Trigonal Ni6In from first principles

Ni6In was derived from Au6In (R-3) by replacing Au by Ni.

Method
We optimised the atoms and lattice with plane-wave r2SCAN in our DFT code, keeping the symmetry. We then ran the hybrid HSEsol (our DFT code) on the result. For comparison we relaxed it with PBEsol (our DFT code).

Computing times, on virtual CPUs of a shared AMD EPYC server
Method | k-points | One run
r2SCAN (our DFT code) | 14×14×14 | 95 s on 6 CPUs
r2SCAN (GPAW) | 14×14×14 | not given
PBEsol (our DFT code) | 14×14×14 | 2.4 min on 2 CPUs
r2SCAN (our DFT code, second run) | 14×14×14 | 87 s on 4 CPUs
HSEsol (our DFT code) | 11×11×11 | 2.2 min on 16 CPUs
HSE06 (our DFT code) | 11×11×11 | 3.1 min on 16 CPUs
One run is the wall time to compute the 7-atom cell from scratch, at fixed geometry with those k-points, plus any analysis of its bands, orbitals and charges, which differs between methods.

A machine-learned potential finds that this structure, once disturbed, distorts and gains at least 35 meV per atom. r2SCAN tends to overstate a metal's moments. HSEsol tends to make a metal's bands too wide and its moments too large, so a GGA is often nearer to measurement. HSEsol is HSE06's screened hybrid on PBEsol in place of PBE. The density of states is a broadened average over interpolated bands, and can be 20% or more from the value at the Fermi level itself. Bulk Ni6In was computed with parallel spins. At its relaxed geometry under PBEsol, the lower of two antiparallel starts ends within 15 meV per magnetic atom, so the true order is left open. That test may not hold for r2SCAN, which finds much larger moments.

Properties
Formation energy (eV/atom): r2SCAN gives 0.139, PBEsol gives 0.116
Spin moment per atom (μB): r2SCAN gives 0.51, HSEsol gives 0.68, PBEsol gives 0.32
Volume per atom (Å³): r2SCAN gives 11.96, PBEsol gives 11.75
Density of states at E_F (states/eV per atom): r2SCAN gives 1.06, HSEsol gives 0.33, PBEsol gives 1.56

It has no band gap in r2SCAN, and the states at the Fermi level are mainly Ni d. It has none in HSEsol either.

Stability
At 0 K, PBEsol finds no imaginary vibration at the zone centre, though the machine-learned potential PET-OMat-S finds almost no stiffness against one strain. In r2SCAN it is unstable against its elements.

Structure
{"space_group": "R-3 (No. 148, hexagonal axes)", "abc_angstrom": [10.587, 10.587, 2.587], "angles": [90, 90, 120], "sites": [["In", "3a", 0, 0, 0], ["Ni", "18f", 0.1389, 0.4147, 0.0914]]}